Relaxed structures: ZrTiN2

One point defect at a time was put into ZrTiN2: Zr-on-Ti antisite (site 2 of 2); Zr vacancy (site 1 of 2); Ti-on-Zr antisite (site 2 of 2). The perfect cell has 48 atoms. Its lattice was held, and the atoms relaxed.

A neutral Zr-on-Ti antisite (site 2 of 2) in ZrTiN2 (P-3m1), 48-atom cell, relaxed in r2SCAN:
{"group": "P-3m1", "cell": {"a": 6.249, "c": 15.3}, "sites": [["N", "2c", 0, 0, 0.2337], ["N", "2d", "1/3", "2/3", 0.078], ["N", "2d", "1/3", "2/3", 0.5888], ["N", "6i", 0.0008, 0.5004, 0.2344], ["N", "6i", 0.1663, 0.3326, 0.4111], ["N", "6i", 0.171, 0.3419, 0.9198], ["Ti", "2d", "1/3", "2/3", 0.8446], ["Ti", "3e", 0, 0.5, 0], ["Ti", "6i", 0.17, 0.3399, 0.1583], ["Zr", "1a", 0, 0, 0], ["Zr", "1b", 0, 0, 0.5], ["Zr", "2d", "1/3", "2/3", 0.3237], ["Zr", "3f", 0, 0.5, 0.5], ["Zr", "6i", 0.1668, 0.3337, 0.6775]]}

A neutral Zr-on-Ti antisite (site 2 of 2) in ZrTiN2 (P-3m1), 48-atom cell, relaxed in PBEsol:
{"group": "P-3m1", "cell": {"a": 6.204, "c": 15.19}, "sites": [["N", "2c", 0, 0, 0.2332], ["N", "2d", "1/3", "2/3", 0.0779], ["N", "2d", "1/3", "2/3", 0.5889], ["N", "6i", 0.0009, 0.5004, 0.234], ["N", "6i", 0.1664, 0.3328, 0.411], ["N", "6i", 0.1712, 0.3424, 0.9198], ["Ti", "2d", "1/3", "2/3", 0.8441], ["Ti", "3e", 0, 0.5, 0], ["Ti", "6i", 0.1696, 0.3391, 0.158], ["Zr", "1a", 0, 0, 0], ["Zr", "1b", 0, 0, 0.5], ["Zr", "2d", "1/3", "2/3", 0.3234], ["Zr", "3f", 0, 0.5, 0.5], ["Zr", "6i", 0.1668, 0.3335, 0.6775]]}

A neutral Zr vacancy (site 1 of 2) in ZrTiN2 (P-3m1), 48-atom cell, relaxed in r2SCAN:
{"group": "P3m1", "cell": {"a": 6.249, "c": 15.3}, "sites": [["N", "1a", 0, 0, 0.4126], ["N", "1a", 0, 0, 0.921], ["N", "1b", "1/3", "2/3", 0.2334], ["N", "1b", "1/3", "2/3", 0.7658], ["N", "1c", "2/3", "1/3", 0.0774], ["N", "1c", "2/3", "1/3", 0.5905], ["N", "3d", 0.0014, 0.5007, 0.9216], ["N", "3d", 0.1671, 0.3343, 0.0775], ["N", "3d", 0.1732, 0.3464, 0.5859], ["N", "3d", 0.3337, 0.1669, 0.2331], ["N", "3d", 0.343, 0.1715, 0.7682], ["N", "3d", 0.5016, 0.0031, 0.4126], ["Ti", "1a", 0, 0, 0.1555], ["Ti", "1b", "1/3", "2/3", 0.9973], ["Ti", "1c", "2/3", "1/3", 0.8503], ["Ti", "3d", 0.1604, 0.3208, 0.8393], ["Ti", "3d", 0.3305, 0.1652, 0.0006], ["Ti", "3d", 0.5, 0.0001, 0.1553], ["Zr", "1b", "1/3", "2/3", 0.4963], ["Zr", "1c", "2/3", "1/3", 0.3232], ["Zr", "3d", 0.1663, 0.3326, 0.3225], ["Zr", "3d", 0.3285, 0.1642, 0.5044], ["Zr", "3d", 0.5001, 0.0002, 0.6783]]}

A neutral Zr vacancy (site 1 of 2) in ZrTiN2 (P-3m1), 48-atom cell, relaxed in PBEsol:
{"group": "P3m1", "cell": {"a": 6.204, "c": 15.19}, "sites": [["N", "1a", 0, 0, 0.4125], ["N", "1a", 0, 0, 0.9212], ["N", "1b", "1/3", "2/3", 0.2329], ["N", "1b", "1/3", "2/3", 0.7665], ["N", "1c", "2/3", "1/3", 0.0773], ["N", "1c", "2/3", "1/3", 0.5905], ["N", "3d", 0.0016, 0.5008, 0.9217], ["N", "3d", 0.1671, 0.3342, 0.0774], ["N", "3d", 0.1724, 0.3448, 0.5866], ["N", "3d", 0.3336, 0.1668, 0.2327], ["N", "3d", 0.3415, 0.1707, 0.7683], ["N", "3d", 0.5014, 0.0029, 0.4123], ["Ti", "1a", 0, 0, 0.1553], ["Ti", "1b", "1/3", "2/3", 0.9977], ["Ti", "1c", "2/3", "1/3", 0.85], ["Ti", "3d", 0.1611, 0.3221, 0.8399], ["Ti", "3d", 0.3309, 0.1655, 0.0004], ["Ti", "3d", 0.5001, 0.0001, 0.1552], ["Zr", "1b", "1/3", "2/3", 0.4966], ["Zr", "1c", "2/3", "1/3", 0.323], ["Zr", "3d", 0.1664, 0.3327, 0.3224], ["Zr", "3d", 0.3291, 0.1646, 0.5041], ["Zr", "3d", 0.5, 0, 0.6783]]}

A neutral Ti-on-Zr antisite (site 2 of 2) in ZrTiN2 (P-3m1), 48-atom cell, relaxed in r2SCAN:
{"group": "P-3m1", "cell": {"a": 6.249, "c": 15.3}, "sites": [["N", "2c", 0, 0, 0.2338], ["N", "2d", "1/3", "2/3", 0.078], ["N", "2d", "1/3", "2/3", 0.5886], ["N", "6i", 0.0003, 0.5002, 0.234], ["N", "6i", 0.1632, 0.3264, 0.4138], ["N", "6i", 0.1667, 0.3334, 0.922], ["Ti", "1a", 0, 0, 0], ["Ti", "1b", 0, 0, 0.5], ["Ti", "2d", "1/3", "2/3", 0.8437], ["Ti", "3e", 0, 0.5, 0], ["Ti", "6i", 0.1668, 0.3336, 0.1562], ["Zr", "2d", "1/3", "2/3", 0.3231], ["Zr", "3f", 0, 0.5, 0.5], ["Zr", "6i", 0.166, 0.3319, 0.6763]]}

A neutral Ti-on-Zr antisite (site 2 of 2) in ZrTiN2 (P-3m1), 48-atom cell, relaxed in PBEsol:
{"group": "P-3m1", "cell": {"a": 6.204, "c": 15.19}, "sites": [["N", "2c", 0, 0, 0.2333], ["N", "2d", "1/3", "2/3", 0.0778], ["N", "2d", "1/3", "2/3", 0.5886], ["N", "6i", 0.0005, 0.5003, 0.2335], ["N", "6i", 0.1629, 0.3257, 0.4138], ["N", "6i", 0.1667, 0.3334, 0.9221], ["Ti", "1a", 0, 0, 0], ["Ti", "1b", 0, 0, 0.5], ["Ti", "2d", "1/3", "2/3", 0.8438], ["Ti", "3e", 0, 0.5, 0], ["Ti", "6i", 0.1668, 0.3337, 0.1561], ["Zr", "2d", "1/3", "2/3", 0.3234], ["Zr", "3f", 0, 0.5, 0.5], ["Zr", "6i", 0.166, 0.3321, 0.6765]]}
